Relaxed structures from a DFT study of C on O's site in HfSiO4 (I41/amd)

They can include metastable forms and reference structures, such as a clean host or a free molecule. Learned potentials proposed many of the starting structures, and made any amorphous part.

A periodic cell (CHf16O63Si16, charge -2), relaxed in r2SCAN:
96
Lattice="6.5812 -6.5812 5.9708 6.5812 6.5812 5.9708 -6.5812 -6.5812 5.9708" pbc="T T T"
O -1.249 -1.743 2.692
O 1.25 -1.743 2.692
Si 0 -1.651 3.71
Hf 3.265 1.651 3.733
O 3.301 -2.853 4.14
O 3.287 -0.421 4.143
O 0 -2.853 4.828
O 0 -0.421 4.782
Hf 0 -4.929 5.226
Si 3.295 -1.641 5.216
O -4.454 -4.87 5.588
O 4.454 -4.869 5.587
O 4.503 1.638 5.631
O -2.053 -4.945 5.659
O 2.054 -4.945 5.658
O 2.079 1.639 5.663
O 2.076 -1.644 6.285
O 4.5 -1.63 6.305
Si -3.295 -4.933 6.714
Si 3.295 -4.933 6.714
Hf 6.582 -1.655 6.709
Hf 0 -1.645 6.689
Si 3.301 1.64 6.724
Hf 6.582 5.021 6.684
O 0 -6.161 7.142
C 6.581 -6.188 7.123
O 0.001 -3.726 7.132
O 6.581 0.41 7.144
O 6.582 2.826 7.112
O 6.582 -3.592 7.24
O -3.302 -6.149 7.795
O 3.302 -6.148 7.795
O -3.298 -3.716 7.793
O 3.297 -3.716 7.793
O 3.317 0.418 7.79
O 3.295 2.856 7.797
Hf -3.316 -8.23 8.199
Hf 3.316 -8.23 8.2
Si 0 -4.942 8.215
Si 6.582 -4.911 8.234
Hf 3.3 -1.645 8.207
Si 6.582 1.642 8.208
O -1.219 -8.241 8.63
O 1.219 -8.24 8.629
O -1.224 -1.679 8.577
O 1.224 -1.678 8.577
O 5.352 -1.606 8.654
O 7.811 -1.605 8.655
O -1.228 -4.946 9.276
O 1.228 -4.946 9.276
O 5.365 1.646 9.295
O 7.797 1.645 9.296
O 5.367 -4.819 9.373
O 7.795 -4.819 9.374
Si 0 -1.695 9.647
Si 0 -8.253 9.716
Hf 3.316 -4.93 9.707
Si 6.581 -1.623 9.713
Hf 3.27 1.655 9.705
Hf 9.892 1.655 9.702
O 3.281 -9.435 10.111
O 3.296 -7.002 10.114
O 3.295 -2.858 10.109
O 9.868 -2.858 10.109
O 3.282 -0.428 10.118
O 9.882 -0.428 10.118
O 0 -2.919 10.699
O -0.001 -0.464 10.67
O 0 -9.442 10.813
O 0 -7.002 10.763
O 6.582 -2.822 10.814
O 6.581 -0.408 10.792
Si 3.287 -8.222 11.186
Hf 0.002 -4.931 11.204
Hf 6.581 -4.912 11.197
Si 3.301 -1.647 11.193
Si 9.862 -1.647 11.193
Hf 0 -11.637 11.348
O 2.078 -4.944 11.602
O 4.503 -4.941 11.635
O 2.082 -8.212 12.275
O 4.506 -8.226 12.256
O 2.103 -1.693 12.269
O 11.06 -1.693 12.27
O 4.521 -1.636 12.268
O 8.643 -1.635 12.269
Si 3.28 -4.941 12.695
Hf 6.581 -1.649 12.703
O 6.582 -6.166 13.087
O 6.583 -3.727 13.108
O 3.265 -6.164 13.761
O 3.286 -3.724 13.767
Hf 3.281 -8.226 14.175
Si 6.581 -4.957 14.189
O 5.331 -4.967 15.208
O 7.831 -4.967 15.208

A periodic cell (CHf16O63Si16, atomic moments summing to 1.2 μB), relaxed in r2SCAN:
96
Lattice="6.5812 -6.5812 5.9708 6.5812 6.5812 5.9708 -6.5812 -6.5812 5.9708" pbc="T T T"
O -1.226 -1.691 2.651
O 1.226 -1.69 2.651
Si 0 -1.638 3.716
Hf 3.29 1.649 3.742
O 3.305 -2.868 4.147
O 3.282 -0.428 4.141
O 0.001 -2.851 4.81
O 0 -0.405 4.784
Hf 0 -4.924 5.23
Si 3.292 -1.645 5.22
O -4.526 -4.948 5.641
O -2.084 -4.936 5.64
O 2.084 -4.937 5.641
O 4.526 -4.948 5.642
O 4.513 1.638 5.636
O 2.079 1.64 5.659
O 2.074 -1.642 6.295
O 4.51 -1.641 6.299
Hf 6.581 4.83 6.647
Si -3.305 -4.939 6.719
Si 3.304 -4.939 6.719
Hf 0 -1.641 6.698
Hf 6.581 -1.641 6.707
Si 3.301 1.64 6.724
O 0 -6.145 7.126
O 0 -3.714 7.126
O 6.582 -3.682 7.124
O 6.582 0.399 7.137
O 6.582 2.804 7.123
C 6.58 -6.262 7.269
O -3.316 -6.152 7.802
O 3.316 -6.152 7.802
O -3.297 -3.718 7.792
O 3.296 -3.717 7.792
O 3.305 0.424 7.802
O 3.3 2.859 7.801
Hf -3.297 -8.229 8.205
Hf 3.298 -8.229 8.204
Si 0 -4.931 8.207
Hf 3.295 -1.648 8.205
Si 6.582 1.609 8.22
Si 6.581 -4.812 8.287
O -1.22 -8.223 8.618
O 1.221 -8.222 8.618
O -1.22 -1.653 8.602
O 1.221 -1.653 8.602
O 5.364 -1.643 8.631
O 7.799 -1.642 8.631
O -1.219 -4.942 9.282
O 1.219 -4.941 9.283
O 5.365 1.635 9.296
O 7.799 1.634 9.296
O 5.355 -4.798 9.359
O 7.807 -4.799 9.359
Si 0 -8.231 9.69
Hf 3.292 -4.933 9.711
Si 0 -1.653 9.672
Si 6.581 -1.631 9.71
Hf 3.296 1.643 9.702
Hf 9.868 1.642 9.703
O 3.277 -9.449 10.118
O 3.3 -7.009 10.112
O 3.283 -2.862 10.111
O 9.879 -2.862 10.111
O 3.286 -0.427 10.115
O 9.878 -0.427 10.115
O 0.001 -2.891 10.733
O 0.001 -0.432 10.741
O 0 -9.451 10.764
O 0 -7.016 10.773
O 6.582 -2.829 10.813
O 6.581 -0.408 10.783
Hf -0.001 -11.519 11.154
Si 3.29 -8.227 11.191
Hf -0.001 -4.962 11.185
Hf 6.582 -4.909 11.221
Si 3.295 -1.647 11.19
Si 9.869 -1.647 11.19
O 2.068 -4.944 11.607
O 4.503 -4.94 11.63
O 2.072 -8.222 12.27
O 4.508 -8.224 12.266
O 2.077 -1.673 12.262
O 11.086 -1.674 12.262
O 4.508 -1.636 12.273
O 8.656 -1.635 12.273
Si 3.28 -4.941 12.695
Hf 6.582 -1.632 12.687
O 6.581 -6.155 13.098
O 6.582 -3.712 13.108
O 3.277 -6.158 13.773
O 3.28 -3.723 13.772
Hf 3.287 -8.23 14.176
Si 6.582 -4.939 14.174
O 5.361 -4.937 15.249
O 7.802 -4.938 15.249

A periodic cell (CHf16O63Si16, charge +2), relaxed in r2SCAN:
96
Lattice="6.5812 -6.5812 5.9708 6.5812 6.5812 5.9708 -6.5812 -6.5812 5.9708" pbc="T T T"
C -0.001 -0.303 1.947
O -1.09 -1.199 2.596
O 1.089 -1.201 2.594
Hf 3.303 1.667 3.742
Si 0 -1.526 3.837
O 3.209 -2.827 4.099
O 3.3 -0.419 4.136
O 0 -2.848 4.694
O 0.001 -0.367 4.914
Hf 0 -4.945 5.204
Si 3.281 -1.637 5.217
O -4.525 -4.972 5.627
O 4.525 -4.973 5.626
O -2.081 -4.912 5.623
O 2.082 -4.912 5.622
O 4.533 1.649 5.63
O 2.09 1.674 5.675
O 4.514 -1.69 6.28
O 2.066 -1.631 6.295
Hf 6.583 4.676 6.492
Si -3.3 -4.925 6.705
Si 3.3 -4.924 6.705
Hf 6.582 -1.709 6.727
Si 3.322 1.661 6.724
Hf 0 -1.604 6.76
O 0.001 -6.134 7.091
O 6.581 -4.056 7.088
O 0.001 -3.693 7.104
O 6.581 0.345 7.119
O 6.581 2.782 7.143
O -3.316 -6.145 7.783
O 3.315 -6.144 7.784
O -3.288 -3.714 7.79
O 3.288 -3.714 7.789
O 3.322 0.437 7.797
O 3.348 2.887 7.798
Hf -3.216 -8.196 8.193
Hf 3.216 -8.195 8.195
Si 0 -4.92 8.177
Hf 3.296 -1.646 8.199
Si 6.582 1.545 8.209
Si 6.582 -5.043 8.374
O -1.21 -8.221 8.615
O 1.211 -8.221 8.615
O 5.376 -1.714 8.597
O 7.787 -1.715 8.598
O -1.22 -1.597 8.605
O 1.22 -1.596 8.605
O -1.213 -4.967 9.26
O 1.214 -4.966 9.26
O 5.369 1.603 9.281
O 7.794 1.603 9.282
O 5.342 -4.857 9.382
O 7.82 -4.857 9.383
Si 0 -8.238 9.696
Hf 3.277 -4.913 9.716
Si 6.581 -1.66 9.69
Si 0 -1.611 9.66
Hf 3.311 1.64 9.695
Hf 9.852 1.64 9.692
O 3.374 -9.408 10.069
O 3.281 -6.999 10.107
O 3.269 -2.851 10.108
O 9.895 -2.851 10.109
O 3.299 -0.426 10.109
O 9.865 -0.427 10.109
O 0 -2.909 10.654
O 6.582 -0.42 10.746
O -0.001 -9.453 10.781
O 0 -7.046 10.784
O 6.582 -2.826 10.817
O 0 -0.434 10.798
Hf 0.001 -11.491 11.086
Hf 0.001 -5.027 11.136
Si 3.3 -8.218 11.187
Si 3.29 -1.64 11.186
Si 9.874 -1.64 11.187
Hf 6.581 -4.861 11.275
O 2.049 -4.931 11.601
O 4.492 -4.907 11.646
O 2.068 -8.272 12.25
O 4.516 -8.212 12.265
O 2.071 -1.676 12.274
O 11.093 -1.676 12.275
O 4.502 -1.625 12.276
O 8.661 -1.625 12.276
Si 3.26 -4.921 12.695
Hf 6.581 -1.611 12.655
O 6.582 -6.117 13.132
O 6.582 -3.673 13.115
O 3.259 -6.144 13.767
O 3.234 -3.694 13.769
Hf 3.285 -8.226 14.167
Si 6.581 -4.894 14.178
O 5.358 -4.893 15.246
O 7.805 -4.892 15.246

A periodic cell (CHf16O63Si16, charge +4), relaxed in r2SCAN:
96
Lattice="6.5812 -6.5812 5.9708 6.5812 6.5812 5.9708 -6.5812 -6.5812 5.9708" pbc="T T T"
O -1.217 -1.692 2.578
O 1.185 -1.499 2.579
Si 1.356 0.237 2.983
Si -0.092 -1.717 3.71
Hf 3.467 1.907 3.931
O 2.961 -0.333 4.043
O 3.229 -2.779 4.07
O 0.292 -0.276 4.408
O -0.051 -2.807 4.855
Hf -0.043 -4.968 5.25
Si 3.185 -1.576 5.175
O 4.445 -4.911 5.499
O 2.025 -4.89 5.631
O -4.612 -4.813 5.601
O -2.171 -5.05 5.732
O 4.578 1.693 5.704
O 2.136 1.747 5.758
O 4.459 -1.504 6.189
O 2.013 -1.62 6.301
Hf 6.518 4.748 6.634
Si -3.453 -4.898 6.734
Si 3.288 -4.896 6.659
Hf 6.556 -1.504 6.699
Hf -0.016 -1.699 6.835
Si 3.354 1.687 6.804
O 0.011 -6.171 7.115
O 6.332 -4.793 7.109
O 6.596 0.451 7.128
O 6.611 2.839 7.135
O -0.047 -3.734 7.156
O 3.326 -3.684 7.744
O -3.875 -6.189 7.768
O 3.327 -6.112 7.757
O -3.237 -3.736 7.846
O 3.34 0.45 7.839
O 3.361 2.906 7.858
Hf -3.198 -8.364 8.104
Hf 3.237 -8.205 8.226
C 6.341 -5.407 8.215
Si 0.018 -4.969 8.203
Hf 3.276 -1.617 8.188
Si 6.562 1.64 8.243
O 5.371 -1.676 8.525
O 1.185 -8.275 8.637
O 7.765 -1.71 8.557
O -1.245 -8.185 8.652
O -1.227 -1.575 8.656
O 1.195 -1.628 8.661
O 5.523 -5.026 9.151
O -1.19 -5.03 9.294
O 1.243 -4.928 9.268
O 5.356 1.66 9.329
O 7.778 1.701 9.295
O 8.043 -4.795 9.504
Hf 3.308 -4.916 9.621
Si -0.013 -8.234 9.725
Si 6.56 -1.654 9.653
Si -0.017 -1.61 9.74
Hf 3.276 1.658 9.736
Hf 9.829 1.669 9.663
O 3.314 -9.429 10.137
O 3.308 -6.997 10.08
O 3.342 -2.862 10.068
O 9.918 -2.728 10.143
O 3.241 -0.427 10.112
O 9.787 -0.357 10.078
O 6.566 -0.429 10.73
O 0.036 -6.997 10.78
O -0.063 -2.883 10.761
O 6.543 -2.838 10.762
O -0.058 -9.418 10.871
O 0.001 -0.437 10.903
Hf -0.061 -11.487 10.989
Si 3.295 -8.2 11.19
Hf 0.086 -4.961 11.172
Hf 6.652 -4.821 11.206
Si 3.266 -1.659 11.159
Si 9.847 -1.508 11.211
O 4.554 -4.944 11.508
O 2.111 -4.926 11.558
O 2.041 -1.749 12.238
O 2.068 -8.226 12.268
O 4.536 -8.159 12.253
O 4.48 -1.606 12.268
O 8.64 -1.599 12.287
O 11.083 -1.545 12.263
Si 3.345 -4.967 12.609
Hf 6.588 -1.63 12.659
O 6.592 -6.16 12.978
O 6.553 -3.699 13.069
O 3.287 -6.151 13.716
O 3.325 -3.747 13.705
Si 6.579 -4.962 14.085
Hf 3.27 -8.186 14.153
O 5.355 -4.961 15.162
O 7.777 -4.958 15.188

A periodic cell (CHf16O63Si16, charge -1, atomic moments summing to 0.5 μB), relaxed in r2SCAN:
96
Lattice="6.5812 -6.5812 5.9708 6.5812 6.5812 5.9708 -6.5812 -6.5812 5.9708" pbc="T T T"
O -1.243 -1.737 2.67
O 1.244 -1.736 2.67
Si 0 -1.646 3.704
Hf 3.276 1.651 3.74
O 3.31 -2.865 4.149
O 3.286 -0.426 4.141
O 0 -2.851 4.817
O 0 -0.415 4.776
Hf 0 -4.926 5.23
Si 3.296 -1.643 5.219
O -4.497 -4.915 5.626
O 4.497 -4.914 5.627
O 4.508 1.64 5.636
O -2.071 -4.942 5.651
O 2.071 -4.942 5.651
O 2.076 1.64 5.659
O 2.075 -1.644 6.288
O 4.505 -1.632 6.305
Si -3.298 -4.936 6.72
Si 3.298 -4.935 6.72
Hf 0 -1.646 6.69
Hf 6.581 -1.641 6.71
Si 3.299 1.641 6.724
Hf 6.581 4.905 6.669
O 0 -6.155 7.135
C 6.582 -6.2 7.138
O 0 -3.722 7.127
O 6.582 0.41 7.144
O 6.582 2.817 7.121
O 6.581 -3.612 7.199
O -3.317 -6.151 7.8
O 3.317 -6.151 7.801
O -3.294 -3.716 7.795
O 3.293 -3.715 7.795
O 3.308 0.422 7.797
O 3.294 2.859 7.799
Hf -3.306 -8.23 8.206
Hf 3.307 -8.23 8.206
Si 0 -4.937 8.211
Hf 3.295 -1.645 8.206
Si 6.582 1.628 8.219
Si 6.581 -4.869 8.25
O -1.22 -8.232 8.625
O 1.221 -8.231 8.625
O -1.223 -1.676 8.585
O 1.223 -1.676 8.585
O 5.355 -1.616 8.648
O 7.808 -1.616 8.647
O -1.225 -4.944 9.278
O 1.225 -4.944 9.278
O 5.363 1.642 9.299
O 7.8 1.641 9.299
O 5.359 -4.813 9.356
O 7.803 -4.813 9.355
Si 0 -8.239 9.705
Hf 3.305 -4.931 9.71
Si 0 -1.68 9.655
Si 6.581 -1.627 9.712
Hf 3.283 1.646 9.704
Hf 9.881 1.646 9.706
O 3.271 -9.446 10.12
O 3.296 -7.007 10.112
O 3.287 -2.859 10.114
O 9.876 -2.859 10.114
O 3.281 -0.425 10.118
O 9.883 -0.425 10.118
O 0 -2.908 10.718
O 0.001 -0.452 10.694
O 0 -9.439 10.795
O 0 -7.002 10.765
O 6.581 -2.829 10.812
O 6.581 -0.41 10.791
Hf 0 -11.559 11.229
Si 3.286 -8.224 11.19
Hf -0.001 -4.947 11.195
Hf 6.582 -4.918 11.204
Si 3.295 -1.644 11.193
Si 9.868 -1.644 11.193
O 2.073 -4.941 11.606
O 4.505 -4.941 11.63
O 2.076 -8.213 12.276
O 4.507 -8.225 12.26
O 2.082 -1.672 12.266
O 11.081 -1.671 12.266
O 4.512 -1.635 12.273
O 8.652 -1.634 12.273
Si 3.282 -4.94 12.695
Hf 6.582 -1.643 12.697
O 6.581 -6.164 13.09
O 6.582 -3.721 13.109
O 3.273 -6.159 13.768
O 3.287 -3.722 13.77
Hf 3.287 -8.227 14.177
Si 6.582 -4.952 14.181
O 5.348 -4.956 15.233
O 7.815 -4.957 15.233

A periodic cell (CHf16O63Si16, charge +1, atomic moments summing to 0.6 μB), relaxed in r2SCAN:
96
Lattice="6.5812 -6.5812 5.9708 6.5812 6.5812 5.9708 -6.5812 -6.5812 5.9708" pbc="T T T"
O -1.218 -1.646 2.636
O 1.215 -1.637 2.635
Si -0.002 -1.624 3.723
Hf 3.313 1.651 3.744
O 3.303 -2.871 4.146
O 3.287 -0.431 4.141
O 0.001 -2.846 4.795
O -0.001 -0.395 4.785
Hf 0 -4.924 5.228
Si 3.291 -1.648 5.221
O -2.1 -4.933 5.631
O 2.102 -4.934 5.63
O 4.517 1.637 5.634
O -4.562 -4.985 5.683
O 4.565 -4.988 5.685
O 2.081 1.643 5.654
O 4.51 -1.65 6.298
O 2.073 -1.641 6.296
Hf 6.581 4.744 6.64
Si -3.305 -4.94 6.723
Si 3.306 -4.94 6.723
Hf 0 -1.64 6.706
Hf 6.582 -1.636 6.706
Si 3.303 1.642 6.72
O 0.001 -6.139 7.114
O 0.001 -3.713 7.121
O 6.581 -3.714 7.096
O 6.581 0.389 7.134
O 6.582 2.783 7.127
C 6.582 -6.326 7.397
O -3.321 -6.153 7.805
O 3.322 -6.153 7.807
O -3.288 -3.719 7.793
O 3.289 -3.72 7.793
O 3.306 0.428 7.8
O 3.312 2.861 7.796
Hf -3.279 -8.231 8.207
Hf 3.279 -8.232 8.209
Si 0 -4.929 8.198
Hf 3.29 -1.649 8.205
Si 6.582 1.588 8.223
Si 6.581 -4.747 8.321
O -1.217 -8.215 8.61
O 1.217 -8.215 8.61
O 5.367 -1.658 8.624
O 7.796 -1.658 8.625
O -1.216 -1.636 8.611
O 1.216 -1.635 8.61
O -1.214 -4.948 9.278
O 1.214 -4.948 9.278
O 5.344 -4.806 9.339
O 7.819 -4.808 9.339
O 5.367 1.628 9.295
O 7.796 1.628 9.296
Si 0 -8.221 9.682
Hf 3.268 -4.93 9.717
Si 0 -1.636 9.684
Si 6.581 -1.633 9.706
Hf 3.305 1.638 9.694
Hf 9.858 1.637 9.692
O 3.277 -9.453 10.117
O 3.295 -7.012 10.112
O 3.275 -2.86 10.114
O 9.888 -2.86 10.114
O 3.287 -0.425 10.113
O 9.877 -0.426 10.113
O -0.001 -2.89 10.733
O 0 -9.442 10.753
O 0 -7.018 10.773
O 6.582 -2.837 10.803
O -0.001 -0.427 10.777
O 6.582 -0.412 10.778
Hf 0.003 -11.483 11.099
Si 3.29 -8.229 11.191
Hf 0.001 -4.975 11.174
Hf 6.58 -4.912 11.244
Si 3.289 -1.642 11.188
Si 9.874 -1.642 11.188
O 2.064 -4.944 11.605
O 4.501 -4.937 11.626
O 2.071 -8.232 12.268
O 4.509 -8.223 12.266
O 2.065 -1.651 12.262
O 11.098 -1.651 12.262
O 4.499 -1.638 12.274
O 8.664 -1.637 12.274
Si 3.277 -4.939 12.691
Hf 6.581 -1.627 12.675
O 6.581 -6.145 13.099
O 6.582 -3.708 13.105
O 3.276 -6.153 13.771
O 3.268 -3.72 13.767
Hf 3.291 -8.23 14.174
Si 6.581 -4.929 14.171
O 5.361 -4.927 15.248
O 7.802 -4.927 15.247

A periodic cell (CHf16O63Si16, charge +3, atomic moments summing to 0.6 μB), relaxed in r2SCAN:
96
Lattice="6.5812 -6.5812 5.9708 6.5812 6.5812 5.9708 -6.5812 -6.5812 5.9708" pbc="T T T"
O 1.146 -1.329 2.538
O -1.228 -1.759 2.569
Si 1.089 0.477 2.698
Si -0.097 -1.638 3.689
Hf 3.454 1.791 3.929
O 3.2 -2.816 4.085
O 3.244 -0.384 4.099
O 0.156 -0.128 4.258
O 0.012 -2.725 4.84
Hf -0.031 -4.958 5.235
Si 3.247 -1.606 5.2
O -4.599 -4.865 5.603
O 2.024 -4.911 5.613
O 4.452 -4.948 5.56
O -2.154 -5.037 5.729
O 4.585 1.676 5.716
O 2.139 1.689 5.767
O 4.483 -1.651 6.263
O 2.031 -1.573 6.29
Hf 6.495 4.723 6.626
Si -3.432 -4.874 6.726
Si 3.255 -4.925 6.675
Hf 6.56 -1.695 6.738
Hf 0.006 -1.702 6.847
Si 3.362 1.657 6.808
O 0.015 -6.165 7.112
O 6.471 -4.087 7.09
O -0.022 -3.739 7.149
O 6.59 0.367 7.149
O 6.629 2.794 7.137
O 3.236 -3.702 7.745
O -3.915 -6.125 7.792
O 3.265 -6.149 7.753
O -3.213 -3.728 7.84
O 3.364 0.423 7.847
C 6.207 -5.124 7.923
O 3.338 2.878 7.862
Hf -3.222 -8.319 8.165
Hf 3.237 -8.224 8.219
Si 0.03 -4.972 8.21
Hf 3.294 -1.646 8.207
Si 6.569 1.58 8.233
O -1.231 -8.204 8.63
O 1.191 -8.248 8.629
O 5.366 -1.676 8.585
O 7.784 -1.718 8.604
O -1.218 -1.596 8.66
O 1.203 -1.643 8.666
O 5.397 -4.897 8.959
O -1.183 -5.036 9.288
O 1.245 -4.957 9.285
O 5.366 1.655 9.334
O 7.785 1.666 9.293
O 8.029 -4.765 9.52
Hf 3.335 -4.93 9.613
Si -0.01 -8.239 9.714
Si -0.011 -1.636 9.747
Si 6.568 -1.647 9.681
Hf 3.27 1.635 9.731
Hf 9.841 1.644 9.669
O 3.304 -9.45 10.145
O 3.329 -7.018 10.085
O 3.33 -2.873 10.093
O 9.929 -2.792 10.146
O 3.242 -0.44 10.129
O 9.799 -0.394 10.091
O -0.035 -9.454 10.8
O 0.018 -7.045 10.811
O -0.05 -2.911 10.763
O 6.533 -2.824 10.8
O 6.571 -0.418 10.752
O -0.006 -0.459 10.901
Hf -0.071 -11.492 11.073
Si 3.306 -8.218 11.198
Hf 0.092 -5.017 11.194
Hf 6.669 -4.801 11.213
Si 3.259 -1.667 11.184
Si 9.838 -1.571 11.203
O 4.568 -4.939 11.508
O 2.122 -4.952 11.576
O 2.087 -8.257 12.285
O 4.555 -8.176 12.253
O 2.035 -1.746 12.262
O 4.465 -1.584 12.299
O 8.629 -1.64 12.279
O 11.066 -1.591 12.265
Si 3.359 -4.958 12.622
Hf 6.578 -1.629 12.678
O 6.586 -6.168 12.988
O 6.568 -3.713 13.097
O 3.317 -6.152 13.726
O 3.331 -3.734 13.72
Si 6.579 -4.978 14.117
Hf 3.276 -8.208 14.174
O 5.355 -4.974 15.197
O 7.779 -4.991 15.212

A periodic cell (CHf16O63Si16, charge +6), relaxed in r2SCAN:
96
Lattice="6.5812 -6.5812 5.9708 6.5812 6.5812 5.9708 -6.5812 -6.5812 5.9708" pbc="T T T"
O -1.21 -1.673 2.537
O 1.202 -1.475 2.586
Si 1.628 0.024 3.22
Si -0.134 -1.716 3.698
Hf 3.537 1.949 3.827
O 3.25 -2.775 4.052
O 2.955 -0.303 4.181
O 0.3 -0.237 4.347
O -0.062 -2.791 4.844
Hf -0.039 -4.964 5.237
Si 3.201 -1.658 5.232
O 2.091 1.755 5.545
O 2.065 -4.897 5.62
O 4.526 -4.936 5.605
O -2.167 -5.072 5.724
O -4.642 -4.953 5.673
O 4.534 1.711 5.653
O 4.467 -1.574 6.224
O 1.995 -1.669 6.301
Hf 6.515 4.703 6.599
Si -3.428 -4.952 6.74
Si 3.299 -4.914 6.688
Hf 6.564 -1.58 6.711
Si 3.265 1.679 6.708
Hf -0.027 -1.721 6.855
O 0.019 -6.17 7.106
O -0.04 -3.745 7.144
O 6.574 0.408 7.128
O 6.619 2.803 7.131
O 6.522 -4.088 7.277
O 3.335 -6.128 7.784
O -3.245 -3.76 7.836
O 3.292 -3.7 7.769
O 3.25 0.442 7.754
O 3.262 2.882 7.789
O -3.735 -6.206 7.916
Hf -3.134 -8.451 8.031
Hf 3.234 -8.227 8.211
Si 0.029 -4.974 8.188
Hf 3.273 -1.629 8.193
Si 6.557 1.599 8.238
C 6.482 -4.556 8.427
O 1.191 -8.26 8.623
O -1.23 -8.188 8.629
O 5.366 -1.679 8.563
O 7.774 -1.702 8.575
O -1.236 -1.598 8.661
O 1.186 -1.624 8.662
O 7.697 -4.924 9.064
O 5.517 -4.753 9.196
O -1.182 -5.03 9.281
O 1.22 -4.953 9.28
O 5.34 1.647 9.311
O 7.774 1.68 9.296
Hf 3.226 -4.932 9.624
Si -0.004 -8.239 9.713
Si -0.021 -1.612 9.744
Si 6.567 -1.627 9.668
Hf 3.272 1.632 9.691
Hf 9.825 1.643 9.695
O 3.309 -9.468 10.121
O 3.325 -7.025 10.078
O 3.308 -2.885 10.074
O 9.879 -2.732 10.112
O 3.261 -0.439 10.077
O 9.816 -0.36 10.087
O -0.041 -9.439 10.831
O 0.009 -7.023 10.787
O -0.058 -2.905 10.751
O 6.604 -2.845 10.758
O 6.574 -0.42 10.75
O -0.009 -0.446 10.917
Hf -0.048 -11.478 11.005
Si 3.27 -1.663 11.135
Si 3.297 -8.236 11.18
Hf 0.058 -5.005 11.193
Si 9.851 -1.519 11.204
Hf 6.552 -4.804 11.293
O 4.517 -4.987 11.514
O 2.081 -4.966 11.559
O 2.069 -1.723 12.246
O 4.509 -1.655 12.226
O 11.085 -1.598 12.244
O 2.071 -8.259 12.261
O 4.536 -8.175 12.251
O 8.648 -1.593 12.279
Si 3.306 -5.023 12.609
Hf 6.62 -1.611 12.66
O 6.589 -6.153 12.988
O 6.538 -3.712 13.09
O 3.266 -6.177 13.732
O 3.32 -3.801 13.695
Hf 3.264 -8.181 14.135
Si 6.565 -4.975 14.122
O 5.344 -4.97 15.197
O 7.761 -4.963 15.221

A periodic cell (CHf16O63Si16, charge +5, atomic moments summing to 0.6 μB), relaxed in r2SCAN:
96
Lattice="6.5812 -6.5812 5.9708 6.5812 6.5812 5.9708 -6.5812 -6.5812 5.9708" pbc="T T T"
O -1.21 -1.691 2.552
O 1.208 -1.462 2.601
Si 1.637 0.07 3.234
Si -0.119 -1.713 3.701
Hf 3.469 1.96 3.893
O 3.258 -2.803 4.062
O 2.984 -0.352 4.171
O 0.274 -0.25 4.36
O -0.051 -2.795 4.846
Hf -0.045 -4.964 5.248
Si 3.207 -1.667 5.229
O 2.045 -4.896 5.613
O 4.505 -4.949 5.596
O -2.182 -5.066 5.733
O -4.65 -4.929 5.681
O 4.555 1.707 5.689
O 2.122 1.771 5.7
O 4.469 -1.581 6.228
O 2.003 -1.667 6.307
Hf 6.521 4.731 6.62
Si 3.272 -4.916 6.678
Hf 6.558 -1.585 6.714
Si -3.442 -4.957 6.766
Si 3.326 1.681 6.782
Hf -0.024 -1.709 6.85
O 0.004 -6.167 7.114
O 6.576 0.416 7.131
O 6.621 2.816 7.14
O 6.419 -3.958 7.171
O -0.055 -3.741 7.153
O 3.299 -6.126 7.779
O -3.251 -3.756 7.847
O 3.276 -3.699 7.757
O 3.305 0.439 7.812
O 3.334 2.89 7.849
O -3.744 -6.244 7.865
Hf -3.147 -8.433 8.051
C 6.147 -4.79 8.059
Hf 3.24 -8.222 8.224
Si -0.009 -4.971 8.203
Hf 3.274 -1.63 8.203
Si 6.564 1.605 8.241
O 1.193 -8.252 8.622
O -1.231 -8.184 8.627
O 5.36 -1.655 8.569
O 7.775 -1.68 8.575
O -1.234 -1.588 8.663
O 1.185 -1.623 8.665
O 5.442 -4.749 9.085
O -1.214 -5.03 9.295
O 1.201 -4.944 9.284
O 5.357 1.647 9.331
O 7.787 1.681 9.288
O 7.978 -4.925 9.387
Hf 3.224 -4.933 9.629
Si -0.004 -8.225 9.707
Si -0.023 -1.609 9.748
Si 6.568 -1.631 9.663
Hf 3.279 1.633 9.732
Hf 9.835 1.643 9.675
O 3.3 -9.463 10.142
O 3.317 -7.024 10.082
O 3.302 -2.881 10.07
O 9.894 -2.709 10.131
O 3.246 -0.442 10.104
O 9.81 -0.35 10.089
O -0.042 -9.431 10.809
O 0.013 -7.017 10.789
O -0.063 -2.891 10.765
O 6.589 -2.836 10.758
O 6.577 -0.422 10.753
O -0.005 -0.439 10.915
Hf -0.047 -11.47 10.996
Si 3.262 -1.673 11.148
Si 3.294 -8.23 11.191
Hf 0.056 -4.996 11.191
Hf 6.641 -4.805 11.218
Si 9.854 -1.499 11.216
O 4.552 -4.974 11.483
O 2.101 -4.965 11.559
O 2.058 -1.754 12.249
O 4.5 -1.655 12.236
O 2.068 -8.249 12.268
O 4.534 -8.178 12.255
O 8.649 -1.596 12.287
O 11.087 -1.567 12.258
Si 3.349 -5.015 12.592
Hf 6.612 -1.617 12.656
O 6.597 -6.156 12.975
O 6.555 -3.706 13.07
O 3.298 -6.175 13.716
O 3.341 -3.795 13.686
Hf 3.263 -8.191 14.14
Si 6.58 -4.968 14.096
O 5.359 -4.962 15.181
O 7.773 -4.957 15.208
